Crystal record: Nb2Au3 (I4/mmm)

The starting structure is a calculated one from the Alexandria database (agm005531057).

We optimised the atoms and lattice with plane-wave PBEsol, keeping the symmetry. We then ran the hybrid HSE06 on the result. For comparison we relaxed it with the machine-learned potential SevenNet-0 and r2SCAN.

Computing times, on virtual CPUs of a shared AMD EPYC server
Method | k-points | One run
PBEsol | 12×12×12 | 41 s on 1 CPU
r2SCAN | 12×12×12 | 37 s on 1 CPU
HSE06 | 11×11×11 | 51 s on 16 CPUs
HSEsol | 11×11×11 | 31 s on 16 CPUs
SevenNet-0 | n/a | under 1 s on 1 CPU
One run is the wall time to compute the 5-atom cell from scratch, at fixed geometry with those k-points, plus any analysis of its bands, orbitals and charges, which differs between methods.

PBEsol: This metal's shear constants change too much with the k-mesh or smearing to give. HSE06 tends to make a metal's bands too wide and its moments too large, so a GGA is often nearer to measurement. The density of states is a broadened average over interpolated bands, and can be 20% or more from the value at the Fermi level itself.

data_Nb2Au3
_symmetry_space_group_name_H-M 'I4/mmm'
_symmetry_Int_Tables_number 139
_cell_length_a 2.872
_cell_length_b 2.872
_cell_length_c 20.578
_cell_angle_alpha 90
_cell_angle_beta 90
_cell_angle_gamma 90
loop_
_atom_site_label
_atom_site_fract_x
_atom_site_fract_y
_atom_site_fract_z
Nb1 0 0 0.3997
Au1 0 0 0
Au2 0 0 0.1975

Property | Method and value
Formation energy (eV/atom) | PBEsol gives −0.166, SevenNet-0 gives −0.158, r2SCAN gives −0.148
Volume per atom (Å³) | PBEsol gives 16.97, SevenNet-0 gives 17.91, r2SCAN gives 17.43
Bulk modulus (GPa) | PBEsol gives 193, r2SCAN gives 179
Density of states at E_F (states/eV per atom) | PBEsol gives 0.68, HSE06 gives 0.54, r2SCAN gives 0.65
Highest phonon at Γ (cm⁻¹) | PBEsol gives 204, SevenNet-0 gives 220, r2SCAN gives 200

It has no band gap in PBEsol. It has none in HSE06 or HSEsol either.

At 0 K, PBEsol finds no imaginary vibration at the zone centre, though SevenNet-0 finds it unstable against strain.